Relaxed structures: Pd4Au3In2

In Pd4Au3In2, a fraction x of the Pd atoms was replaced by Ni. Every composition used one cell of 9 atoms with 4 of these sites, and the atoms and the lattice relaxed.

Pd4Au3In2 (C2/m), relaxed in PBEsol (our DFT code):
{"group": "C2/m", "cell": {"a": 8.447, "b": 4.192, "c": 8.494, "beta": 100.75}, "sites": [["Au", "2a", 0, 0, 0], ["Au", "4i", 0.1625, 0.5, 0.5532], ["In", "4i", 0.1691, 0.5, 0.2194], ["Pd", "4i", 0.0011, 0, 0.3277], ["Pd", "4i", 0.1674, 0.5, 0.8896]]}

Pd4Au3In2 (C2/m), relaxed in SOGGA (VASP):
{"group": "C2/m", "cell": {"a": 8.452, "b": 4.161, "c": 8.457, "beta": 101.35}, "sites": [["Au", "2a", 0, 0, 0], ["Au", "4i", 0.1625, 0.5, 0.5533], ["In", "4i", 0.1691, 0.5, 0.2196], ["Pd", "4i", 0.0012, 0, 0.3284], ["Pd", "4i", 0.1673, 0.5, 0.8896]]}

Pd4Au3In2 (C2/m), relaxed in HSE06 (our DFT code):
{"group": "C2/m", "cell": {"a": 8.435, "b": 4.251, "c": 8.581, "beta": 99.47}, "sites": [["Au", "2a", 0, 0, 0], ["Au", "4i", 0.1627, 0.5, 0.5533], ["In", "4i", 0.1694, 0.5, 0.219], ["Pd", "4i", 0.0018, 0, 0.326], ["Pd", "4i", 0.1678, 0.5, 0.8894]]}

Pd4Au3In2 (C2/m), relaxed in HSEsol (our DFT code):
{"group": "C2/m", "cell": {"a": 8.354, "b": 4.201, "c": 8.478, "beta": 99.61}, "sites": [["Au", "2a", 0, 0, 0], ["Au", "4i", 0.1628, 0.5, 0.5533], ["In", "4i", 0.1693, 0.5, 0.2193], ["Pd", "4i", 0.0016, 0, 0.3266], ["Pd", "4i", 0.1677, 0.5, 0.8896]]}

NiPd3Au3In2 (Cm), relaxed in PBEsol (our DFT code):
{"group": "Cm", "cell": {"a": 8.495, "b": 4.12, "c": 8.428, "beta": 102.63}, "sites": [["Au", "2a", 0.1663, 0.5, 0.5602], ["Au", "2a", 0.3429, 0, 0.4524], ["Au", "2a", 0.4964, 0.5, 0.9918], ["In", "2a", 0.1696, 0.5, 0.2202], ["In", "2a", 0.3276, 0, 0.7783], ["Ni", "2a", 0.4995, 0.5, 0.6673], ["Pd", "2a", 0.0041, 0, 0.3322], ["Pd", "2a", 0.1608, 0.5, 0.8858], ["Pd", "2a", 0.3327, 0, 0.1118]]}

NiPd3Au3In2 (Cm), relaxed in HSE06 (our DFT code):
{"group": "Cm", "cell": {"a": 8.393, "b": 4.203, "c": 8.501, "beta": 100.07}, "sites": [["Au", "2a", 0.1658, 0.5, 0.5613], ["Au", "2a", 0.3414, 0, 0.4504], ["Au", "2a", 0.4968, 0.5, 0.9917], ["In", "2a", 0.1696, 0.5, 0.2204], ["In", "2a", 0.3284, 0, 0.777], ["Ni", "2a", 0.4989, 0.5, 0.6715], ["Pd", "2a", 0.0043, 0, 0.3296], ["Pd", "2a", 0.1626, 0.5, 0.8872], ["Pd", "2a", 0.3322, 0, 0.1109]]}

NiPd3Au3In2 (Cm), relaxed in HSEsol (our DFT code):
{"group": "Cm", "cell": {"a": 8.309, "b": 4.157, "c": 8.398, "beta": 100.19}, "sites": [["Au", "2a", 0.1658, 0.5, 0.5613], ["Au", "2a", 0.3412, 0, 0.4503], ["Au", "2a", 0.4969, 0.5, 0.9918], ["In", "2a", 0.1695, 0.5, 0.2207], ["In", "2a", 0.3285, 0, 0.7767], ["Ni", "2a", 0.4991, 0.5, 0.6709], ["Pd", "2a", 0.004, 0, 0.3301], ["Pd", "2a", 0.1627, 0.5, 0.8875], ["Pd", "2a", 0.3323, 0, 0.1107]]}

Ni2Pd2Au3In2 (Cm), relaxed in PBEsol (our DFT code):
{"group": "Cm", "cell": {"a": 8.47, "b": 4.054, "c": 8.376, "beta": 103.22}, "sites": [["Au", "2a", 0.001, 0, 0.0006], ["Au", "2a", 0.1607, 0.5, 0.5547], ["Au", "2a", 0.3356, 0, 0.4391], ["In", "2a", 0.1691, 0.5, 0.2191], ["In", "2a", 0.3306, 0, 0.783], ["Ni", "2a", 0.0018, 0, 0.3314], ["Ni", "2a", 0.1663, 0.5, 0.8904], ["Pd", "2a", 0.0009, 0, 0.6721], ["Pd", "2a", 0.3339, 0, 0.1096]]}

Ni2Pd2Au3In2 (Cm), relaxed in SOGGA (VASP):
{"group": "Cm", "cell": {"a": 8.439, "b": 4.042, "c": 8.33, "beta": 103.32}, "sites": [["Au", "2a", 0.001, 0, 0.0005], ["Au", "2a", 0.1608, 0.5, 0.5548], ["Au", "2a", 0.3355, 0, 0.4395], ["In", "2a", 0.1691, 0.5, 0.2193], ["In", "2a", 0.3308, 0, 0.7827], ["Ni", "2a", 0.0017, 0, 0.3319], ["Ni", "2a", 0.1662, 0.5, 0.8903], ["Pd", "2a", 0.0008, 0, 0.6712], ["Pd", "2a", 0.3341, 0, 0.1097]]}

Ni2Pd2Au3In2 (Cm), relaxed in HSE06 (our DFT code):
{"group": "Cm", "cell": {"a": 8.323, "b": 4.15, "c": 8.434, "beta": 100.12}, "sites": [["Au", "2a", 0.001, 0, 0], ["Au", "2a", 0.1622, 0.5, 0.5569], ["Au", "2a", 0.336, 0, 0.4383], ["In", "2a", 0.1687, 0.5, 0.2204], ["In", "2a", 0.3303, 0, 0.7841], ["Ni", "2a", 0.002, 0, 0.3263], ["Ni", "2a", 0.1672, 0.5, 0.8919], ["Pd", "2a", 0.333, 0, 0.1093], ["Pd", "2a", 0.4996, 0.5, 0.6728]]}

Ni2Pd2Au3In2 (Cm), relaxed in HSEsol (our DFT code):
{"group": "Cm", "cell": {"a": 8.237, "b": 4.104, "c": 8.332, "beta": 100.2}, "sites": [["Au", "2a", 0.001, 0, 0.9999], ["Au", "2a", 0.1623, 0.5, 0.5569], ["Au", "2a", 0.3359, 0, 0.4385], ["In", "2a", 0.1686, 0.5, 0.2205], ["In", "2a", 0.3304, 0, 0.784], ["Ni", "2a", 0.0018, 0, 0.3268], ["Ni", "2a", 0.1671, 0.5, 0.892], ["Pd", "2a", 0.3331, 0, 0.1092], ["Pd", "2a", 0.4997, 0.5, 0.6722]]}

Ni3PdAu3In2 (Cm), relaxed in PBEsol (our DFT code):
{"group": "Cm", "cell": {"a": 8.319, "b": 4.036, "c": 8.276, "beta": 102.22}, "sites": [["Au", "2a", 0.1638, 0.5, 0.5567], ["Au", "2a", 0.3393, 0, 0.4339], ["Au", "2a", 0.4982, 0.5, 0.0118], ["In", "2a", 0.1707, 0.5, 0.2204], ["In", "2a", 0.3309, 0, 0.7784], ["Ni", "2a", 0.0008, 0, 0.3349], ["Ni", "2a", 0.3358, 0, 0.1115], ["Ni", "2a", 0.4975, 0.5, 0.6629], ["Pd", "2a", 0.1631, 0.5, 0.8895]]}

Ni3PdAu3In2 (Cm), relaxed in HSE06 (our DFT code):
{"group": "Cm", "cell": {"a": 8.177, "b": 4.124, "c": 8.339, "beta": 99.29}, "sites": [["Au", "2a", 0.1635, 0.5, 0.5585], ["Au", "2a", 0.3381, 0, 0.4306], ["Au", "2a", 0.4989, 0.5, 0.0122], ["In", "2a", 0.1701, 0.5, 0.2208], ["In", "2a", 0.3315, 0, 0.7765], ["Ni", "2a", 0.0017, 0, 0.3322], ["Ni", "2a", 0.3339, 0, 0.1085], ["Ni", "2a", 0.4975, 0.5, 0.6698], ["Pd", "2a", 0.1649, 0.5, 0.8909]]}

Ni3PdAu3In2 (Cm), relaxed in HSEsol (our DFT code):
{"group": "Cm", "cell": {"a": 8.079, "b": 4.084, "c": 8.236, "beta": 99.21}, "sites": [["Au", "2a", 0.1637, 0.5, 0.5585], ["Au", "2a", 0.3379, 0, 0.4304], ["Au", "2a", 0.4989, 0.5, 0.0124], ["In", "2a", 0.1699, 0.5, 0.2209], ["In", "2a", 0.3316, 0, 0.7762], ["Ni", "2a", 0.0017, 0, 0.3331], ["Ni", "2a", 0.3336, 0, 0.1078], ["Ni", "2a", 0.4978, 0.5, 0.6696], ["Pd", "2a", 0.1649, 0.5, 0.891]]}

Ni4Au3In2 (C2/m), relaxed in r2SCAN (our DFT code):
{"group": "C2/m", "cell": {"a": 8.025, "b": 4.107, "c": 8.186, "beta": 98.68}, "sites": [["Au", "2a", 0, 0, 0], ["Au", "4i", 0.164, 0.5, 0.5703], ["In", "4i", 0.1677, 0.5, 0.2174], ["Ni", "4i", 0.0002, 0, 0.3294], ["Ni", "4i", 0.1673, 0.5, 0.8954]]}

Ni4Au3In2 (C2/m), relaxed in SOGGA (VASP):
{"group": "C2/m", "cell": {"a": 7.944, "b": 4.079, "c": 8.083, "beta": 98.55}, "sites": [["Au", "2a", 0, 0, 0], ["Au", "4i", 0.164, 0.5, 0.5685], ["In", "4i", 0.1678, 0.5, 0.2177], ["Ni", "4i", 0.0007, 0, 0.332], ["Ni", "4i", 0.167, 0.5, 0.8949]]}

Ni4Au3In2 (C2/m), relaxed in HSE06 (our DFT code):
{"group": "C2/m", "cell": {"a": 7.871, "b": 4.165, "c": 8.199, "beta": 96.24}, "sites": [["Au", "2a", 0, 0, 0], ["Au", "4i", 0.1643, 0.5, 0.5706], ["In", "4i", 0.1678, 0.5, 0.2173], ["Ni", "4i", 0.0009, 0, 0.3271], ["Ni", "4i", 0.1677, 0.5, 0.896]]}

Ni4Au3In2 (C2/m), relaxed in HSEsol (our DFT code):
{"group": "C2/m", "cell": {"a": 7.773, "b": 4.125, "c": 8.1, "beta": 96.04}, "sites": [["Au", "2a", 0, 0, 0], ["Au", "4i", 0.1644, 0.5, 0.5705], ["In", "4i", 0.1677, 0.5, 0.2174], ["Ni", "4i", 0.0009, 0, 0.3277], ["Ni", "4i", 0.1676, 0.5, 0.8961]]}
